Relaxed structures: Y2O3

In Y2O3, one Y atom in 18 was replaced by Al, Sc or La. All runs used one cell of 45 atoms, in which the atoms and the lattice relaxed.

Al substituting for Y in Y2O3 (P-3m1), 1 in 18, relaxed in PBE:
{"group": "R3m", "cell": {"a": 10.92, "c": 17.928}, "sites": [["Al", "3a", 0, 0, 0.3228], ["O", "3a", 0, 0, 0.2218], ["O", "3a", 0, 0, 0.5599], ["O", "3a", 0, 0, 0.8888], ["O", "9b", 0.0942, 0.1884, 0.3322], ["O", "9b", 0.1095, 0.2191, 0.9915], ["O", "9b", 0.1108, 0.2216, 0.6619], ["O", "9b", 0.2076, 0.4152, 0.1155], ["O", "9b", 0.2142, 0.4284, 0.4438], ["O", "9b", 0.2203, 0.4406, 0.7781], ["O", "18c", 0.0011, 0.3363, 0.9003], ["Y", "3a", 0, 0, 0.0267], ["Y", "3a", 0, 0, 0.6931], ["Y", "9b", 0.1062, 0.5531, 0.5288], ["Y", "9b", 0.1073, 0.5537, 0.8572], ["Y", "9b", 0.1102, 0.5551, 0.1938], ["Y", "18c", 0.006, 0.3379, 0.0294]]}

Sc substituting for Y in Y2O3 (P-3m1), 1 in 18, relaxed in PBE:
{"group": "R3m", "cell": {"a": 10.973, "c": 17.71}, "sites": [["O", "3a", 0, 0, 0.2285], ["O", "3a", 0, 0, 0.5615], ["O", "3a", 0, 0, 0.893], ["O", "9b", 0.105, 0.2101, 0.3286], ["O", "9b", 0.1104, 0.2209, 0.9925], ["O", "9b", 0.111, 0.222, 0.6608], ["O", "9b", 0.2161, 0.4322, 0.1133], ["O", "9b", 0.2191, 0.4382, 0.4441], ["O", "9b", 0.2222, 0.4443, 0.7781], ["O", "18c", 0.0003, 0.3343, 0.8974], ["Sc", "3a", 0, 0, 0.3465], ["Y", "3a", 0, 0, 0.0272], ["Y", "3a", 0, 0, 0.6938], ["Y", "9b", 0.1093, 0.5546, 0.528], ["Y", "9b", 0.1094, 0.5547, 0.8597], ["Y", "9b", 0.111, 0.2219, 0.5266], ["Y", "18c", 0.0021, 0.3347, 0.0284]]}

La substituting for Y in Y2O3 (P-3m1), 1 in 18, relaxed in PBE:
{"group": "R3m", "cell": {"a": 11.06, "c": 17.751}, "sites": [["La", "3a", 0, 0, 0.0327], ["O", "3a", 0, 0, 0.2226], ["O", "3a", 0, 0, 0.5634], ["O", "3a", 0, 0, 0.8927], ["O", "9b", 0.1021, 0.551, 0.66], ["O", "9b", 0.11, 0.22, 0.3253], ["O", "9b", 0.1103, 0.2207, 0.6594], ["O", "9b", 0.2155, 0.4309, 0.7779], ["O", "9b", 0.2182, 0.1091, 0.4457], ["O", "9b", 0.2201, 0.4402, 0.4428], ["O", "18c", 0.0002, 0.332, 0.5626], ["Y", "3a", 0, 0, 0.3612], ["Y", "3a", 0, 0, 0.6944], ["Y", "9b", 0.1071, 0.5535, 0.8627], ["Y", "9b", 0.1085, 0.5542, 0.5281], ["Y", "9b", 0.1102, 0.2204, 0.5277], ["Y", "18c", 0.0036, 0.3352, 0.3615]]}
